Monoclinic Sr3CdFe2O6 from first principles

The starting structure is that of SrFeO2 (P4/mmm), with 1/3 of the Fe replaced by Cd in one ordered arrangement.

How was it computed?
PBE: plane-wave DFT (VASP), gave the structure
PET-OMat-S: machine-learned potential, relaxed for itself
SCAN: meta-GGA DFT (VASP), at the PBE geometry

Computing times, on virtual CPUs of a shared server
Method | k-points | One run
PBE (VASP) | 6×6×5 | 2.7 min on 12 CPUs
SCAN (VASP) | 6×6×5 | 4.5 min on 16 CPUs
PET-OMat-S | n/a | under 1 s on 1 CPU
One run is the wall time to compute the 12-atom cell from scratch, at fixed geometry with those k-points, plus any analysis of its bands, orbitals and charges, which differs between methods.

The density of states is a broadened average over interpolated bands, and can be 20% or more from the value at the Fermi level itself. PBE often misses the gap of magnetic compounds like this one. Bulk Sr3CdFe2O6 was computed with parallel spins. At its relaxed geometry under PBE, one antiparallel start ends about 55 meV per magnetic atom higher, and no other order was tried.

Where are the atoms?
data_Sr3CdFe2O6
_symmetry_space_group_name_H-M 'C2/m'
_symmetry_Int_Tables_number 12
_cell_length_a 9.023
_cell_length_b 5.791
_cell_length_c 6.762
_cell_angle_alpha 90
_cell_angle_beta 99.1
_cell_angle_gamma 90
loop_
_atom_site_label
_atom_site_fract_x
_atom_site_fract_y
_atom_site_fract_z
O1 0.4032 0.2312 0.1837
O2 0.25 0.25 0.5
Fe1 0.3234 0 0.3347
Sr1 0.6635 0 0.1721
Sr2 0 0 0.5
Cd1 0 0 0

What does the calculation predict?
Formation energy (eV/atom): PBE gives −1.887
Spin moment per atom (μB): PBE gives 0.55, SCAN gives 0.63
Volume per atom (Å³): PBE gives 14.54, PET-OMat-S gives 14.90
Bulk modulus (GPa): PET-OMat-S gives 87
Density of states within 0.4 eV of E_F (states/eV per atom): PBE gives 0.33, SCAN gives 0.16

It has no band gap in PBE, and the states at the Fermi level are mainly Fe d.

What is known of its stability?
At 0 K, PET-OMat-S finds it unstable, with imaginary vibration at the zone centre (down to 56i cm⁻¹).